Relaxed structures from a DFT study of Sb on Te's site in Te (P3121)

They can include metastable forms and reference structures, such as a clean host or a free molecule. Learned potentials proposed many of the starting structures, and made any amorphous part.

A periodic cell (SbTe53, charge -1), relaxed in r2SCAN+rVV10:
54
Lattice="-13.4167 0 0 -6.7084 -11.6192 0 -6.7084 3.8731 11.8911" pbc="T T T"
Te -14.021 -8.794 0.01
Te -9.542 -8.797 0.024
Te -7.314 -4.951 0.015
Te -5.039 -1.053 0.019
Te -18.526 -9.014 0.14
Te -13.951 -1.055 0.072
Te -16.732 -7.796 2.017
Te -12.241 -7.711 1.988
Te -7.783 -7.72 2.018
Te -14.485 -3.873 1.976
Te -5.525 -3.881 1.99
Te -10.008 -3.791 1.95
Sb -12.09 0.016 1.991
Te -7.731 0.008 1.98
Te -3.223 0.015 1.995
Te -11.771 -2.614 3.816
Te -13.996 -6.678 3.943
Te -16.216 -2.843 3.945
Te -7.278 -2.837 3.942
Te -9.495 1.049 3.939
Te -5.024 1.045 3.938
Te -13.944 1.051 3.909
Te -18.48 -6.741 3.969
Te -9.564 -6.65 3.967
Te -11.793 -4.84 5.936
Te -9.565 -1.068 5.935
Te -13.995 -1.04 5.945
Te -18.515 -8.843 5.963
Te -14.008 -8.789 5.96
Te -9.602 -8.753 5.976
Te -20.735 -4.929 5.956
Te -16.228 -4.924 5.968
Te -18.483 -1.042 5.955
Te -21.226 -7.709 7.934
Te -16.707 -7.747 7.936
Te -12.227 -7.73 7.939
Te -18.939 -3.856 7.933
Te -14.405 -3.868 7.941
Te -10.065 -3.855 7.935
Te -16.708 0.033 7.931
Te -12.234 0.012 7.933
Te -7.799 -0.009 7.938
Te -22.963 -6.681 9.907
Te -18.451 -6.715 9.892
Te -13.967 -6.724 9.916
Te -11.787 -2.909 9.921
Te -20.7 -2.824 9.889
Te -16.198 -2.845 9.884
Te -13.993 1.033 9.882
Te -9.569 0.991 9.881
Te -18.483 1.088 9.88
Te -9.59 -1.1 11.878
Te -18.492 -1.018 11.88
Te -16.241 2.807 11.89

A periodic cell (SbTe116, charge -1), relaxed in r2SCAN+rVV10:
117
Lattice="11.1806 11.6192 5.9455 -11.1806 11.6192 -5.9455 -6.7084 11.6192 11.8911" pbc="T T T"
Sb -9.82 11.618 -3.959
Te -5.061 8.787 -1.983
Te -7.257 12.664 -1.969
Te -9.539 16.491 -1.962
Te -5.062 16.526 -1.98
Te -5.063 6.725 -0.001
Te -0.583 6.691 0.004
Te -7.298 10.582 0
Te -2.827 10.584 0.004
Te -9.552 14.425 0.008
Te -5.048 14.46 0.007
Te -0.59 14.462 0.006
Te -11.765 18.327 0.001
Te -7.299 18.331 0.002
Te -2.843 18.328 -0.004
Te -0.523 22.211 0.051
Te 3.42 3.81 2.018
Te -1.046 3.861 2.001
Te -3.277 7.747 1.981
Te 1.197 7.727 1.981
Te -5.519 11.614 1.988
Te -1.048 11.618 1.984
Te 3.428 11.617 1.983
Te -12.258 15.493 1.991
Te -7.763 15.473 1.985
Te -3.273 15.498 1.993
Te 1.187 15.505 1.987
Te -14.477 19.382 1.985
Te -9.981 19.365 1.977
Te -5.514 19.366 1.977
Te -1.049 19.379 1.971
Te 3.414 19.42 1.952
Te -3.228 23.231 1.988
Te 1.632 20.623 3.821
Te -0.524 24.26 3.923
Te -2.846 4.909 3.979
Te -5.066 8.786 3.957
Te -0.585 8.768 3.966
Te 3.882 8.767 3.959
Te -7.303 12.645 3.974
Te -2.827 12.657 3.964
Te 1.644 12.66 3.961
Te 6.126 12.652 3.97
Te -9.531 16.52 3.967
Te -5.065 16.529 3.968
Te -0.59 16.553 3.967
Te 3.847 16.57 3.984
Te -11.762 20.402 3.958
Te -7.298 20.404 3.964
Te -2.824 20.388 3.965
Te -5.04 24.254 3.964
Te -2.824 10.591 5.944
Te 1.656 10.594 5.941
Te -5.068 14.462 5.948
Te -0.587 14.476 5.947
Te 3.873 14.483 5.944
Te -11.761 18.338 5.944
Te 1.62 18.415 5.908
Te -13.969 22.187 5.938
Te -9.529 22.224 5.935
Te -0.566 22.208 5.926
Te -7.296 26.088 5.946
Te -7.3 10.58 5.953
Te 6.146 10.591 5.954
Te -9.517 14.476 5.962
Te 8.361 14.462 5.955
Te -7.291 18.345 5.956
Te -2.828 18.318 5.952
Te -5.057 22.19 5.953
Te -2.876 26.105 5.972
Te -5.515 11.617 7.936
Te -1.047 11.629 7.922
Te 3.436 11.631 7.919
Te -7.72 15.508 7.941
Te 1.191 15.486 7.928
Te 5.659 15.501 7.925
Te -1.022 19.338 7.916
Te -9.982 19.369 7.925
Te -5.505 19.369 7.932
Te 3.387 19.361 7.899
Te -12.191 23.234 7.927
Te -7.746 23.24 7.921
Te -3.268 23.225 7.927
Te 1.192 23.231 7.927
Te -9.989 27.107 7.927
Te -5.513 27.114 7.928
Te -3.317 15.488 7.962
Te -7.277 12.64 9.938
Te -2.831 12.65 9.913
Te 1.643 12.677 9.893
Te -9.524 16.526 9.914
Te -0.601 16.515 9.902
Te 3.878 16.533 9.907
Te -7.288 20.386 9.911
Te -2.814 20.361 9.905
Te 1.629 20.392 9.908
Te -9.529 24.269 9.911
Te -5.052 24.257 9.91
Te -0.591 24.266 9.915
Te -7.309 28.14 9.91
Te -2.843 28.165 9.919
Te -5.09 32.047 9.912
Te -5.092 16.434 9.951
Te -0.593 14.452 11.89
Te -2.857 18.289 11.879
Te 1.627 18.312 11.878
Te 6.112 18.349 11.894
Te -5.061 22.2 11.894
Te -0.585 22.206 11.898
Te -2.823 26.097 11.9
Te -5.078 29.979 11.883
Te -5.071 14.237 12.036
Te -1.058 19.335 13.861
Te 3.389 19.352 13.871
Te 1.196 23.234 13.884
Te -1.064 27.139 13.889
Te 1.59 20.361 15.836

A periodic cell (SbTe53, charge -1), relaxed in HSE06:
54
Lattice="-13.4167 0 0 -6.7084 -11.6192 0 -6.7084 3.8731 11.8911" pbc="T T T"
Te -14.001 -8.76 0.01
Te -9.521 -8.761 0.022
Te -7.296 -4.919 0.017
Te -5.021 -1.02 0.025
Te -13.942 -1.035 0.054
Te -18.522 -9.016 0.164
Te -16.771 -7.807 2.019
Te -12.271 -7.716 1.986
Te -7.819 -7.715 2.017
Te -14.524 -3.886 1.969
Te -5.559 -3.881 1.99
Te -10.044 -3.79 1.952
Sb -12.111 0.012 1.992
Te -7.777 0.01 1.984
Te -3.258 0.014 1.994
Te -11.776 -2.618 3.795
Te -13.984 -6.713 3.943
Te -16.203 -2.877 3.944
Te -7.266 -2.865 3.946
Te -13.933 1.026 3.92
Te -5.008 1.016 3.934
Te -18.462 -6.77 3.972
Te -9.546 -6.671 3.962
Te -9.473 1.022 3.954
Te -11.776 -4.784 5.919
Te -13.984 -1.011 5.943
Te -9.55 -1.05 5.94
Te -18.491 -8.817 5.964
Te -13.986 -8.759 5.957
Te -9.577 -8.718 5.965
Te -20.712 -4.896 5.96
Te -16.202 -4.892 5.971
Te -18.463 -1.008 5.951
Te -16.739 -7.755 7.936
Te -21.251 -7.713 7.933
Te -12.264 -7.716 7.934
Te -18.967 -3.859 7.932
Te -14.435 -3.867 7.94
Te -10.1 -3.855 7.933
Te -16.737 0.037 7.926
Te -12.268 -0.006 7.936
Te -7.829 -0.011 7.929
Te -13.963 -6.751 9.913
Te -22.952 -6.701 9.901
Te -18.435 -6.743 9.898
Te -11.77 -2.961 9.938
Te -20.683 -2.852 9.887
Te -16.181 -2.869 9.884
Te -13.972 1.005 9.892
Te -9.542 0.963 9.891
Te -18.467 1.059 9.877
Te -9.571 -1.081 11.884
Te -18.471 -0.984 11.88
Te -16.216 2.843 11.887

A periodic cell (SbTe53, net moment 1 μB), relaxed in HSE06:
54
Lattice="-13.4167 0 0 -6.7084 -11.6192 0 -6.7084 3.8731 11.8911" pbc="T T T"
Te -14.003 -8.753 0.01
Te -9.525 -8.759 0.014
Te -7.304 -4.932 0.021
Te -13.935 -1.037 0.041
Te -9.518 -1.023 0.017
Te -5.033 -1.026 0.018
Te -18.522 -8.983 0.158
Te -10.032 -3.8 1.949
Te -16.758 -7.798 2.023
Te -12.28 -7.716 1.985
Te -7.82 -7.711 2.014
Te -14.523 -3.893 1.969
Te -5.564 -3.889 1.987
Sb -12.131 0.018 1.975
Te -7.766 0.01 1.988
Te -3.287 0.01 1.986
Te -11.765 -2.64 3.804
Te -13.99 -6.701 3.943
Te -16.205 -2.876 3.941
Te -9.472 1.018 3.949
Te -5.021 1.017 3.939
Te -18.458 -6.759 3.969
Te -9.541 -6.663 3.958
Te -7.263 -2.869 3.95
Te -13.915 1.036 3.959
Te -14 -8.763 5.942
Te -11.775 -4.787 5.92
Te -9.544 -1.056 5.944
Te -18.47 -1.018 5.948
Te -13.988 -1.016 5.947
Te -18.48 -8.802 5.967
Te -9.56 -8.73 5.95
Te -20.714 -4.899 5.963
Te -16.204 -4.892 5.967
Te -16.735 -7.752 7.943
Te -21.247 -7.716 7.935
Te -12.278 -7.726 7.912
Te -18.969 -3.861 7.933
Te -14.437 -3.865 7.939
Te -10.089 -3.857 7.933
Te -16.738 0.034 7.914
Te -12.278 -0.004 7.941
Te -7.825 -0.015 7.929
Te -22.937 -6.695 9.907
Te -18.44 -6.738 9.897
Te -13.95 -6.739 9.921
Te -11.763 -2.951 9.935
Te -16.181 -2.865 9.882
Te -20.685 -2.844 9.887
Te -18.462 1.05 9.887
Te -13.974 1.003 9.913
Te -9.541 0.961 9.89
Te -9.571 -1.089 11.885
Te -18.471 -0.995 11.882

A periodic cell (SbTe53, charge -1), relaxed in DD-RSH-CAM:
54
Lattice="-13.4167 0 0 -6.7084 -11.6192 0 -6.7084 3.8731 11.8911" pbc="T T T"
Te -14.013 -8.78 0.01
Te -9.535 -8.781 0.023
Te -7.308 -4.941 0.017
Te -5.035 -1.042 0.023
Te -13.954 -1.052 0.059
Te -18.529 -9.022 0.154
Te -16.747 -7.802 2.019
Te -12.25 -7.714 1.987
Te -7.796 -7.716 2.018
Te -14.5 -3.883 1.972
Te -5.538 -3.881 1.991
Te -10.021 -3.792 1.952
Sb -12.094 0.012 1.992
Te -7.752 0.011 1.984
Te -3.237 0.015 1.995
Te -11.778 -2.611 3.803
Te -13.991 -6.691 3.942
Te -16.211 -2.857 3.944
Te -7.273 -2.846 3.944
Te -13.943 1.043 3.916
Te -9.484 1.043 3.949
Te -5.018 1.036 3.935
Te -18.472 -6.751 3.971
Te -9.556 -6.655 3.964
Te -11.788 -4.817 5.927
Te -9.561 -1.066 5.937
Te -13.994 -1.031 5.944
Te -18.506 -8.837 5.963
Te -13.999 -8.778 5.958
Te -9.594 -8.737 5.972
Te -20.726 -4.917 5.959
Te -16.216 -4.913 5.97
Te -18.475 -1.029 5.953
Te -16.718 -7.752 7.937
Te -21.232 -7.711 7.933
Te -12.241 -7.723 7.937
Te -18.946 -3.858 7.933
Te -14.414 -3.866 7.942
Te -10.078 -3.855 7.933
Te -16.715 0.037 7.927
Te -12.245 0.003 7.935
Te -7.809 -0.012 7.932
Te -22.958 -6.684 9.903
Te -18.443 -6.724 9.896
Te -13.97 -6.733 9.913
Te -16.191 -2.85 9.884
Te -11.78 -2.929 9.93
Te -20.692 -2.832 9.886
Te -13.983 1.024 9.888
Te -9.556 0.98 9.886
Te -18.476 1.078 9.877
Te -9.585 -1.098 11.881
Te -18.485 -1.005 11.879
Te -16.229 2.82 11.887

A periodic cell (SbTe53, net moment 1 μB), relaxed in DD-RSH-CAM:
54
Lattice="-13.4167 0 0 -6.7084 -11.6192 0 -6.7084 3.8731 11.8911" pbc="T T T"
Te -14.017 -8.776 0.01
Te -9.538 -8.78 0.015
Te -7.316 -4.953 0.019
Te -13.951 -1.054 0.05
Te -9.528 -1.047 0.012
Te -5.046 -1.047 0.017
Te -18.53 -8.995 0.151
Te -16.736 -7.793 2.021
Te -12.261 -7.714 1.983
Te -7.797 -7.712 2.015
Te -14.499 -3.889 1.972
Te -5.544 -3.889 1.986
Te -10.011 -3.802 1.95
Sb -12.111 0.014 1.978
Te -7.743 0.012 1.988
Te -3.265 0.01 1.986
Te -11.768 -2.629 3.808
Te -13.994 -6.679 3.946
Te -16.211 -2.854 3.941
Te -9.479 1.042 3.946
Te -5.028 1.037 3.94
Te -18.467 -6.741 3.969
Te -9.548 -6.646 3.961
Te -7.27 -2.848 3.951
Te -13.929 1.054 3.95
Te -14.012 -8.783 5.947
Te -11.787 -4.818 5.926
Te -9.557 -1.073 5.94
Te -18.482 -1.038 5.95
Te -13.998 -1.036 5.946
Te -18.498 -8.824 5.965
Te -9.581 -8.747 5.96
Te -20.729 -4.921 5.962
Te -16.219 -4.912 5.966
Te -16.715 -7.751 7.941
Te -21.226 -7.712 7.936
Te -12.256 -7.732 7.917
Te -18.951 -3.86 7.931
Te -14.415 -3.864 7.939
Te -10.069 -3.858 7.933
Te -16.717 0.032 7.917
Te -12.254 0.002 7.936
Te -7.806 -0.017 7.931
Te -22.944 -6.677 9.908
Te -18.446 -6.72 9.895
Te -13.957 -6.719 9.924
Te -11.772 -2.92 9.928
Te -20.691 -2.824 9.891
Te -16.19 -2.845 9.881
Te -13.982 1.023 9.907
Te -9.552 0.978 9.884
Te -18.472 1.07 9.885
Te -9.585 -1.106 11.881
Te -18.485 -1.013 11.88
